BaSbTe2F (P21/c)

BaSbTe2F was derived from BaSbSe2F (P-1) by replacing Se by Te.

Our DFT code relaxed the cell in r2SCAN+D3(BJ), with our DFT code's soft PAW datasets, plane waves to 500 eV, Gaussian smearing of 0.1 eV. That geometry also served for G0W0@r2SCAN (VASP). A copy was also relaxed with rVV10 (our DFT code) and the machine-learned potential SevenNet-l3i5+D3(BJ).

Computing times, on virtual CPUs of a shared AMD EPYC server
Method | k-points | One run
r2SCAN+D3(BJ) (our DFT code) | 5×5×2 | 2.8 min on 2 CPUs
r2SCAN+D3(BJ) (VASP) | 5×5×2 | not given
rVV10 (our DFT code) | 5×5×2 | 2.2 min on 2 CPUs
TASK (VASP) | 5×5×2 | not given
r2SCAN+D3(BJ)-ATM (our DFT code) | 5×5×2 | 1.8 min on 2 CPUs
HSE06+D3(BJ) (our DFT code) | 3×3×1 | 2.4 min on 2 CPUs
G0W0@r2SCAN (VASP) | 2×2×1 | not given
SevenNet-l3i5+D3(BJ) | n/a | under 1 s on 1 CPU
One run is the wall time to compute the 20-atom cell from scratch, at fixed geometry with those k-points, plus any analysis of its bands, orbitals and charges, which differs between methods.

The G0W0@r2SCAN gap is rough, as its basis and k-mesh aren't fully converged. Spin-orbit coupling is left out of the properties listed below, though the crystal holds Sb and Te.

Monoclinic, P21/c (No. 14), with a = 15.576 Å, b = 6.378 Å, c = 6.418 Å, β = 91.7°
F 4e (0.0008, 0.751, 0.000)
Te 4e (0.3930, 0.468, 0.235), 4e (0.1898, 0.003, 0.261)
Sb 4e (0.3659, 0.026, 0.294)
Ba 4e (0.0922, 0.500, 0.255)

Ba has 4 F at 2.67 to 2.69 Å; Sb has 3 Te at 2.75 to 2.88 Å.

Property | r2SCAN+D3(BJ) | G0W0@r2SCAN | rVV10 | SevenNet-l3i5+D3(BJ)
Band gap (eV) | 0.71 | 1.09 | 0.50 | n/a
Formation energy (eV/atom) | −1.736 | n/a | −1.611 | −1.589
Volume per atom (Å³) | 31.87 | n/a | 32.26 | 29.95
Bulk modulus (GPa) | n/a | n/a | 25 | 27
Harmonic-mean electron mass (m_e) | 0.361 | n/a | 0.189 | n/a
Harmonic-mean hole mass (m_e) | 0.52 | n/a | 1.50 | n/a
Shear modulus (GPa) | n/a | n/a | 12 | 12
Highest TO phonon at Γ (cm⁻¹) | n/a | n/a | 262 | 249

In r2SCAN+D3(BJ) the gap is direct; the valence edge is mainly Te p; the conduction edge is mainly Sb p.

At 0 K, rVV10 finds no imaginary vibration at the zone centre.